Relaxed structures: Y2Ni3MnGe4

In Y2Ni3MnGe4, one Ni atom in 9 (4-fold site) was replaced by Fe or Pt. All runs used one cell of 30 atoms, in which the atoms and the lattice relaxed.

Y2Ni3MnGe4 (C222), spin-polarized, not the ground state, relaxed in r2SCAN:
{"group": "C222", "cell": {"a": 5.703, "b": 5.712, "c": 10.012}, "sites": [["Ge", "2c", 0, 0.5, 0.5], ["Ge", "2d", 0, 0, 0.5], ["Ge", "4k", 0.25, 0.25, 0.1438], ["Mn", "2a", 0, 0, 0], ["Ni", "2b", 0, 0.5, 0], ["Ni", "4k", 0.25, 0.25, 0.3781], ["Y", "4k", 0.25, 0.25, 0.7424]]}

Y2Ni3MnGe4 (C222), spin-polarized, not the ground state, relaxed in PBEsol:
{"group": "C222", "cell": {"a": 5.631, "b": 5.639, "c": 9.892}, "sites": [["Ge", "2c", 0, 0.5, 0.5], ["Ge", "2d", 0, 0, 0.5], ["Ge", "4k", 0.25, 0.25, 0.1385], ["Mn", "2a", 0, 0, 0], ["Ni", "2b", 0, 0.5, 0], ["Ni", "4k", 0.25, 0.25, 0.3741], ["Y", "4k", 0.25, 0.25, 0.7446]]}

Fe substituting for Ni (4-fold site) in Y2Ni3MnGe4 (C222), 1 in 9, spin-polarized, not the ground state, relaxed in r2SCAN:
{"group": "C222", "cell": {"a": 5.707, "b": 17.126, "c": 10.066}, "sites": [["Fe", "2b", 0, 0.5, 0], ["Ge", "2c", 0, 0.5, 0.5], ["Ge", "2d", 0, 0, 0.5], ["Ge", "4h", 0, 0.1682, 0.5], ["Ge", "4h", 0, 0.3322, 0.5], ["Ge", "4k", 0.25, 0.25, 0.1409], ["Ge", "8l", 0.2465, 0.0835, 0.8522], ["Mn", "2a", 0, 0, 0], ["Mn", "4g", 0, 0.3361, 0], ["Ni", "4g", 0, 0.1645, 0], ["Ni", "4k", 0.25, 0.25, 0.3753], ["Ni", "8l", 0.2496, 0.0841, 0.6195], ["Y", "4k", 0.25, 0.25, 0.7434], ["Y", "8l", 0.2499, 0.4161, 0.2621]]}

Fe substituting for Ni (4-fold site) in Y2Ni3MnGe4 (C222), 1 in 9, spin-polarized, not the ground state, relaxed in PBEsol:
{"group": "C222", "cell": {"a": 5.611, "b": 16.787, "c": 9.957}, "sites": [["Fe", "2b", 0, 0.5, 0], ["Ge", "2c", 0, 0.5, 0.5], ["Ge", "2d", 0, 0, 0.5], ["Ge", "4h", 0, 0.1675, 0.5], ["Ge", "4h", 0, 0.3324, 0.5], ["Ge", "4k", 0.25, 0.25, 0.1352], ["Ge", "8l", 0.2498, 0.418, 0.8605], ["Mn", "2a", 0, 0, 0], ["Mn", "4g", 0, 0.3365, 0], ["Ni", "4g", 0, 0.1662, 0], ["Ni", "4k", 0.25, 0.25, 0.3701], ["Ni", "8l", 0.2499, 0.0838, 0.626], ["Y", "4k", 0.25, 0.25, 0.7469], ["Y", "8l", 0.2491, 0.4169, 0.256]]}

Pt substituting for Ni (4-fold site) in Y2Ni3MnGe4 (C222), 1 in 9, spin-polarized, not the ground state, relaxed in r2SCAN:
{"group": "C222", "cell": {"a": 5.731, "b": 17.18, "c": 10.032}, "sites": [["Ge", "2c", 0, 0.5, 0.5], ["Ge", "2d", 0, 0, 0.5], ["Ge", "4h", 0, 0.1668, 0.5], ["Ge", "4h", 0, 0.3331, 0.5], ["Ge", "4k", 0.25, 0.25, 0.145], ["Ge", "8l", 0.2379, 0.087, 0.8527], ["Mn", "2a", 0, 0, 0], ["Mn", "4g", 0, 0.3334, 0], ["Ni", "4g", 0, 0.1696, 0], ["Ni", "4k", 0.25, 0.25, 0.3789], ["Ni", "8l", 0.2494, 0.0835, 0.6203], ["Pt", "2b", 0, 0.5, 0], ["Y", "4k", 0.25, 0.25, 0.74], ["Y", "8l", 0.246, 0.417, 0.2594]]}

Pt substituting for Ni (4-fold site) in Y2Ni3MnGe4 (C222), 1 in 9, spin-polarized, not the ground state, relaxed in PBEsol:
{"group": "C222", "cell": {"a": 5.656, "b": 16.96, "c": 9.92}, "sites": [["Ge", "2c", 0, 0.5, 0.5], ["Ge", "2d", 0, 0, 0.5], ["Ge", "4h", 0, 0.1668, 0.5], ["Ge", "4h", 0, 0.3332, 0.5], ["Ge", "4k", 0.25, 0.25, 0.1403], ["Ge", "8l", 0.2366, 0.087, 0.8575], ["Mn", "2a", 0, 0, 0], ["Mn", "4g", 0, 0.3333, 0], ["Ni", "4g", 0, 0.1698, 0], ["Ni", "4k", 0.25, 0.25, 0.3752], ["Ni", "8l", 0.2495, 0.0835, 0.6241], ["Pt", "2b", 0, 0.5, 0], ["Y", "4k", 0.25, 0.25, 0.7426], ["Y", "8l", 0.246, 0.4169, 0.2571]]}
